Relaxed structures: Sc3In

One point defect at a time was put into Sc3In: Sc interstitial; H interstitial. The perfect cell has 24 atoms. Its lattice was held, and the atoms relaxed.

Sc3In (P63/mmc), relaxed in PBE (VASP):
{"group": "P6_3/mmc", "cell": {"a": 6.44, "c": 5.198}, "sites": [["In", "2d", "1/3", "2/3", 0.75], ["Sc", "6h", 0.1683, 0.3365, 0.25]]}

A neutral Sc interstitial in Sc3In (P63/mmc), 24-atom cell, relaxed in PBE (VASP):
25
Lattice="6.4399 0 5.1983 -3.2199 5.5771 5.1983 -3.2199 -5.5771 5.1983" pbc="T T T"
Sc 0.137 2.056 3.771
Sc -1.561 -0.843 3.953
Sc 1.674 -0.849 3.968
In -3.102 -2.238 6.112
Sc -1.422 1.166 6.298
Sc 4.926 0.806 6.438
In 3.204 -1.89 6.482
Sc 1.727 1.013 6.523
Sc -1.509 -4.716 6.551
In 0.126 3.73 6.612
Sc -0.096 -1.721 6.698
Sc -3.355 3.515 6.782
Sc -3.214 -0.214 7.987
Sc 3.491 -3.941 8.92
Sc 1.809 -1.095 9.039
Sc -0.12 1.81 8.997
In 3.226 1.753 9.043
Sc 1.578 4.501 9.125
In 0.135 -3.747 9.176
In -3.144 2.165 9.454
Sc -5.087 -1.258 9.628
Sc -1.153 -1.023 9.561
Sc 1.431 0.929 11.341
Sc -1.664 0.997 11.815
Sc 0.337 -1.845 11.965

A neutral H interstitial in Sc3In (P63/mmc), 24-atom cell, relaxed in PBE (VASP):
{"group": "R-3", "cell": {"a": 11.154, "c": 15.595}, "sites": [["H", "3a", 0, 0, 0], ["In", "18f", 0.0001, 0.6671, 0.0833], ["Sc", "18f", 0.0003, 0.831, 0.9167], ["Sc", "18f", 0.0004, 0.8321, 0.2497], ["Sc", "18f", 0.0008, 0.1687, 0.4169]]}
